Relaxed structures: Ta5NbC6

Biaxial strain was applied to Ta5NbC6 in the (001) plane. Positive strain is tensile. Indices refer to the conventional cell of the ordered crystal (Pmmm). On the cubic axes of the simpler crystal in which Nb and Ta aren't told apart, (001) is of the type {110}. The atoms and the rest of the lattice relaxed, so that the only stress is the imposed one.

Ta5NbC6 (Pmmm), -3% biaxial strain in the (001) plane, relaxed in PBE (VASP):
{"group": "Pmmm", "cell": {"a": 3.068, "b": 4.348, "c": 9.684}, "sites": [["C", "1d", 0.5, 0, 0.5], ["C", "1e", 0, 0.5, 0], ["C", "2r", 0, 0.5, 0.3328], ["C", "2s", 0.5, 0, 0.1684], ["Nb", "1a", 0, 0, 0], ["Ta", "1h", 0.5, 0.5, 0.5], ["Ta", "2q", 0, 0, 0.3336], ["Ta", "2t", 0.5, 0.5, 0.1653]]}

Ta5NbC6 (Pmmm), -1.5% biaxial strain in the (001) plane, relaxed in PBE (VASP):
{"group": "Pmmm", "cell": {"a": 3.115, "b": 4.416, "c": 9.593}, "sites": [["C", "1d", 0.5, 0, 0.5], ["C", "1e", 0, 0.5, 0], ["C", "2r", 0, 0.5, 0.3328], ["C", "2s", 0.5, 0, 0.1684], ["Nb", "1a", 0, 0, 0], ["Ta", "1h", 0.5, 0.5, 0.5], ["Ta", "2q", 0, 0, 0.3336], ["Ta", "2t", 0.5, 0.5, 0.1654]]}

Ta5NbC6 (Pmmm), +1.5% biaxial strain in the (001) plane, relaxed in PBE (VASP):
{"group": "Pmmm", "cell": {"a": 3.21, "b": 4.55, "c": 9.431}, "sites": [["C", "1d", 0.5, 0, 0.5], ["C", "1e", 0, 0.5, 0], ["C", "2r", 0, 0.5, 0.333], ["C", "2s", 0.5, 0, 0.1684], ["Nb", "1a", 0, 0, 0], ["Ta", "1h", 0.5, 0.5, 0.5], ["Ta", "2q", 0, 0, 0.3334], ["Ta", "2t", 0.5, 0.5, 0.1657]]}

Ta5NbC6 (Pmmm), +3% biaxial strain in the (001) plane, relaxed in PBE (VASP):
{"group": "Pmmm", "cell": {"a": 3.257, "b": 4.617, "c": 9.354}, "sites": [["C", "1d", 0.5, 0, 0.5], ["C", "1e", 0, 0.5, 0], ["C", "2r", 0, 0.5, 0.333], ["C", "2s", 0.5, 0, 0.1684], ["Nb", "1a", 0, 0, 0], ["Ta", "1h", 0.5, 0.5, 0.5], ["Ta", "2q", 0, 0, 0.3333], ["Ta", "2t", 0.5, 0.5, 0.1656]]}

Ta5NbC6 (Pmmm), +3% biaxial strain in the (001) plane, other dimensions held, relaxed in PBE (VASP):
{"group": "Pmmm", "cell": {"a": 3.257, "b": 4.617, "c": 9.509}, "sites": [["C", "1d", 0.5, 0, 0.5], ["C", "1e", 0, 0.5, 0], ["C", "2r", 0, 0.5, 0.333], ["C", "2s", 0.5, 0, 0.1687], ["Nb", "1a", 0, 0, 0], ["Ta", "1h", 0.5, 0.5, 0.5], ["Ta", "2q", 0, 0, 0.3335], ["Ta", "2t", 0.5, 0.5, 0.1655]]}
